La2AgGa2 (P4/mbm)

The starting structure is a calculated one from the Alexandria database (agm002977543).

Method
r2SCAN: meta-GGA DFT (VASP), gave the structure
HSE06: hybrid DFT (VASP), at the r2SCAN geometry
PBEsol: plane-wave DFT (VASP), relaxed for itself

Computing times, on virtual CPUs of a shared Intel Xeon server
Method | k-points | One run
r2SCAN (VASP) | 5×5×7 | 2 min on 8 CPUs
PBEsol (VASP) | 5×5×7 | 5.7 min on 2 CPUs
r2SCAN+D3(BJ) (VASP) | 5×5×7 | 8.2 min on 2 CPUs
MS-B86bl (VASP) | 5×5×7 | 6.6 min on 2 CPUs
HSE06 (VASP) | 6×6×6 | 94 min on 16 CPUs
One run is the wall time to compute the 10-atom cell from scratch, at fixed geometry with those k-points, plus any analysis of its bands, orbitals and charges, which differs between methods. HSE06 (VASP) takes its exact exchange from every second k-point along each axis.

HSE06 tends to make a metal's bands too wide and its moments too large, so a GGA is often nearer to measurement. The density of states is a broadened average over interpolated bands, and can be 20% or more from the value at the Fermi level itself.

Structure
The crystal is tetragonal (P4/mbm). Its primitive cell in JSON:
{"lattice_angstrom": [[7.2786, 0.0, 0.0], [0.0, 7.2786, 0.0], [0.0, 0.0, 4.7427]], "species": ["Ga", "Ga", "Ga", "Ga", "Ag", "Ag", "La", "La", "La", "La"], "fractional": [[0.3681, 0.8681, 0.5], [0.6319, 0.1319, 0.5], [0.1319, 0.3681, 0.5], [0.8681, 0.6319, 0.5], [0.0, 0.0, 0.5], [0.5, 0.5, 0.5], [0.1693, 0.6693, 0.0], [0.8307, 0.3307, 0.0], [0.3307, 0.1693, 0.0], [0.6693, 0.8307, 0.0]]}

Properties
Formation energy (eV/atom): r2SCAN gives −0.528, PBEsol gives −0.480
Volume per atom (Å³): r2SCAN gives 25.13, PBEsol gives 23.83
Density of states at E_F (states/eV per atom): r2SCAN gives 0.85, HSE06 gives 0.66, PBEsol gives 0.93

It has no band gap in r2SCAN, and the states at the Fermi level are mainly La d and Ga p. It has none in HSE06 either. r2SCAN in the program GPAW has no result, as it didn't converge within the allowed steps. PBEsol in the program GPAW has no result, as it didn't converge within the allowed steps.

Stability
At 0 K, the machine-learned potential PET-OMAD-S finds no imaginary vibration in a supercell of 80 atoms.